Computed properties of Hf3MoC2Si2 (P3m1)

Hf3MoC2Si2 was built from Hf3NbC2Si2 (P3m1; itself made from Ti3NbAl2C2 by substitution) by replacing Nb by Mo.

r2SCAN: meta-GGA DFT (our DFT code), gave the structure
PBEsol: plane-wave DFT (our DFT code), relaxed for itself

Computing times, on virtual CPUs of a shared AMD EPYC server
Method | k-points | One run
r2SCAN (our DFT code) | 14×14×3 | 82 s on 1 CPU
PBEsol (our DFT code) | 14×14×3 | 54 s on 1 CPU
SCAN+rVV10 (VASP) | 14×14×3 | not given
r2SCAN+rVV10 (our DFT code) | 14×14×3 | 59 s on 1 CPU
HSE06 (our DFT code) | 11×11×3 | 75 s on 6 CPUs
HISS (our DFT code) | 11×11×3 | 63 s on 6 CPUs
One run is the wall time to compute the 8-atom cell from scratch, at fixed geometry with those k-points, plus any analysis of its bands, orbitals and charges, which differs between methods.

The formation energy's elemental references include diamond-cubic C. The resistivity is only the part that phonons cause in a perfect, ordered crystal, by the Boltzmann equation with harmonic phonons and no thermal expansion. In tests, half of 74 compounds measured 1.1 to 2 times r2SCAN's value, or 1.2 to 2.1 times PBEsol's, in part from their defects. A quarter measured more, carbides often several times as much, and a few about a third less than was computed. Spin-orbit coupling is left out, and can matter with Hf: in tests with Ta, W, Re, Ir and Pt, leaving it out put the resistivity 4 to 36% low. The mean over directions is the inverse of the mean conductivity, and is near a polycrystal's value.

The crystal is trigonal (P3m1). Its primitive cell in extended XYZ format, in Å:
8
Lattice="3.2451 0 0 -1.6225 2.8103 0 0 0 12.8872" pbc="T T T"
C 0 1.874 6.292
C 0 1.874 0.059
Si 0 0 9.616
Si 1.623 0.937 3.392
Mo 0 0 5.175
Hf 1.623 0.937 7.54
Hf 1.623 0.937 11.676
Hf 0 0 1.355

At 0 K, r2SCAN finds no imaginary vibration in a supercell of 400 atoms.

Method | Formation energy (eV/atom) | Volume per atom (Å³) | Resistivity from phonons at 300 K (mean over directions), in μΩ cm | Bulk modulus (GPa)
r2SCAN | −0.712 | 14.69 | 38.3 | n/a
PBEsol | −0.721 | 14.40 | 30.4 | 190

It has no band gap in r2SCAN, and the states at the Fermi level are mainly Hf d and Mo d. It has none in HSE06 or HISS either.